Crystal record: Y4CuZn (P4/mmm)

Y4CuZn was derived from Y4AgZn (P4/mmm) by replacing Ag by Cu.

How was it computed?
The geometry is from r2SCAN (VASP, 500 eV cutoff) under symmetry constraints. Values from PBEsol (VASP), the machine-learned potential MACE-MPA-0 and OFR2 (VASP) follow a separate relaxation.

Computing times, on virtual CPUs of a shared Intel Xeon server
Method | k-points | One run
r2SCAN (VASP) | 11×11×3 | not given
r2SCAN (GPAW) | 11×11×3 | 3.1 min on 6 CPUs
PBEsol (VASP) | 11×11×3 | not given
OFR2 (VASP) | 11×11×3 | not given
MACE-MPA-0 | n/a | under 1 s on 1 CPU
One run is the wall time to compute the 6-atom cell from scratch, at fixed geometry with those k-points, plus any analysis of its bands, orbitals and charges, which differs between methods.

OFR2 is an orbital-free form of r2SCAN, made for metals, which takes the density's Laplacian in place of the kinetic energy density. The density of states is a broadened average over interpolated bands, and can be 20% or more from the value at the Fermi level itself.

What does the calculation predict?
Property | r2SCAN | PBEsol | MACE-MPA-0 | OFR2
Formation energy (eV/atom) | −0.195 | −0.167 | −0.184 | −0.174
Volume per atom (Å³) | 25.96 | 24.51 | 25.89 | 25.11
Bulk modulus (GPa) | n/a | n/a | 51 | n/a
Density of states at E_F (states/eV per atom) | 1.15 | 1.34 | n/a | 1.29

It has no band gap in r2SCAN, and the states at the Fermi level are mainly Y d.

What is known of its stability?
At 0 K, MACE-MPA-0 finds no imaginary vibration in a supercell of 24 atoms.

Where are the atoms?
The crystal is tetragonal (P4/mmm). Its primitive cell in fractional coordinates:
a, b, c = 3.527, 3.527, 12.517 Å; α, β, γ = 90°, 90°, 90°
Zn 0.5 0.5 0.5
Y 0 0 0.3609
Y 0 0 0.6391
Y 0.5 0.5 0.134
Y 0.5 0.5 0.866
Cu 0 0 0